MgZrRuRh (P-43m)

This crystal was derived from MgZrRuRh (F-43m) by rearranging the Mg and Zr atoms into a pattern of space group P-43m.

How was it computed?
We optimised the atoms and lattice with plane-wave r2SCAN in our DFT code, keeping the symmetry. We then ran the hybrid HSE06 (our DFT code) on the result. For comparison we relaxed it with PBEsol (our DFT code) and the machine-learned potential PET-MAD-S 1.6.

Computing times, on virtual CPUs of a shared AMD EPYC server
Method | k-points | One run
r2SCAN (our DFT code) | 5×5×5 | 63 s on 1 CPU
r2SCAN (VASP) | 5×5×5 | not given
PBEsol (our DFT code) | 5×5×5 | 29 s on 1 CPU
r2SCAN+rVV10 (VASP) | 5×5×5 | not given
HSE06 (our DFT code) | 5×5×5 | 65 s on 8 CPUs
PET-MAD-S 1.6 | n/a | under 1 s on 1 CPU
One run is the wall time to compute the 16-atom cell from scratch, at fixed geometry with those k-points, plus any analysis of its bands, orbitals and charges, which differs between methods.

HSE06 tends to make a metal's bands too wide and its moments too large, so a GGA is often nearer to measurement. The density of states is a broadened average over interpolated bands, and can be 20% or more from the value at the Fermi level itself.

Where are the atoms?
The crystal is cubic, P-43m (No. 215), with a = 6.368 Å. Its sites are Mg 3d (0, 0, 1/2), 1a (0, 0, 0); Zr 1b (1/2, 1/2, 1/2), 3c (0, 1/2, 1/2); Ru 4e (0.252, 0.252, 0.748); Rh 4e (0.249, 0.249, 0.249).

What does the calculation predict?
Property | r2SCAN | HSE06 | PBEsol | PET-MAD-S 1.6
Formation energy (eV/atom) | −0.602 | n/a | −0.523 | −0.620
Volume per atom (Å³) | 16.14 | n/a | 15.85 | 16.11
Bulk modulus (GPa) | n/a | n/a | 157 | 134
Density of states within 0.4 eV of E_F (states/eV per atom) | 0.45 | 0.37 | 0.48 | n/a
Shear modulus (GPa) | n/a | n/a | 76 | 73
Debye temperature from elasticity (K) | n/a | n/a | 399 | 390

It has no band gap in r2SCAN. It has none in HSE06 either.

What is known of its stability?
At 0 K, PBEsol finds no imaginary vibration at the zone centre. In r2SCAN another ordering, of space group F-43m, lies 9 meV/atom lower.